Relaxed structures: NbSn3S8

Sheets with different numbers of (0001) layers were taken from layered NbSn3S8, stacked as in the bulk. Each sheet stands free in vacuum, and its atoms and in-plane lattice relaxed.

NbSn3S8 (P-3m1), relaxed in vdW-DF-C09 (SIESTA):
{"group": "P-3m1", "cell": {"a": 7.368, "c": 5.581}, "sites": [["Nb", "1a", 0, 0, 0], ["S", "2d", "1/3", "2/3", 0.2703], ["S", "6i", 0.1581, 0.3163, 0.7385], ["Sn", "3e", 0, 0.5, 0]]}

A sheet of NbSn3S8 (P-3m1), 1 layer, relaxed in PBE+D3(BJ) (VASP):
12
Lattice="7.3032 0 0 -3.6516 6.3247 0 0 0 15.9639" pbc="T T F"
S 1.751 1.011 6.528
S 5.552 1.011 6.528
S 0 4.216 6.49
S 3.652 4.303 6.528
Nb 0 0 7.982
Sn 3.652 0 7.982
Sn -1.826 3.162 7.982
Sn 1.826 3.162 7.982
S 0 2.022 9.436
S -1.901 5.314 9.436
S 1.901 5.314 9.436
S 3.652 2.108 9.474

A sheet of NbSn3S8 (P-3m1), 1 layer, relaxed in vdW-DF-C09 (SIESTA):
12
Lattice="7.3188 0 0 -3.6594 6.3382 0 0 0 15.9639" pbc="T T F"
S 1.742 1.006 6.512
S 5.576 1.006 6.512
S 0 4.225 6.467
S 3.659 4.326 6.512
Nb 0 0 7.982
Sn 3.659 0 7.982
Sn -1.83 3.169 7.982
Sn 1.83 3.169 7.982
S 0 2.012 9.452
S 3.659 2.113 9.497
S -1.917 5.332 9.452
S 1.917 5.332 9.452

A sheet of NbSn3S8 (P-3m1), 2 layers, relaxed in PBE+D3(BJ) (VASP) (doubtful: the cells may differ in a second way, such as a distortion that only some of them made, so their differences needn't come from the stated change):
24
Lattice="7.3153 0 0 -3.6577 6.3353 0 0 0 21.6469" pbc="T T F"
S 0 4.224 6.43
S 1.684 0.972 6.514
S 5.631 0.972 6.514
S 3.658 4.391 6.514
Sn 3.658 0.046 7.841
Sn 1.869 3.145 7.841
Sn 5.446 3.145 7.841
Nb 0 0 8.269
S 0 2.087 9.405
S 3.658 2.112 9.404
S -1.85 5.292 9.405
S 1.85 5.292 9.405
S 1.808 1.044 12.242
S 5.508 1.044 12.242
S 0 4.224 12.243
S 3.658 4.248 12.242
Nb 0 0 13.377
Sn -1.789 3.191 13.806
Sn 1.789 3.191 13.806
Sn 0 6.289 13.806
S 0 1.945 15.132
S -1.974 5.363 15.132
S 1.974 5.363 15.132
S 3.658 2.112 15.217

A sheet of NbSn3S8 (P-3m1), 2 layers, relaxed in vdW-DF-C09 (SIESTA) (doubtful: the cells may differ in a second way, such as a distortion that only some of them made, so their differences needn't come from the stated change):
24
Lattice="7.3477 0 0 -3.6738 6.3633 0 0 0 21.6469" pbc="T T F"
S 0 4.242 6.455
S 1.674 0.967 6.551
S 5.674 0.967 6.551
S 3.674 4.43 6.551
Sn 3.674 0.047 7.885
Sn 1.878 3.158 7.885
Sn 5.47 3.158 7.885
Nb 0 0 8.318
S 0 2.083 9.469
S 3.674 2.121 9.476
S -1.87 5.322 9.469
S 1.87 5.322 9.469
S 1.804 1.042 12.177
S 5.543 1.042 12.177
S 0 4.242 12.171
S 3.674 4.28 12.177
Nb 0 0 13.329
Sn -1.796 3.205 13.762
Sn 1.796 3.205 13.762
Sn 0 6.316 13.762
S 0 1.933 15.096
S -2 5.397 15.096
S 2 5.397 15.096
S 3.674 2.121 15.192
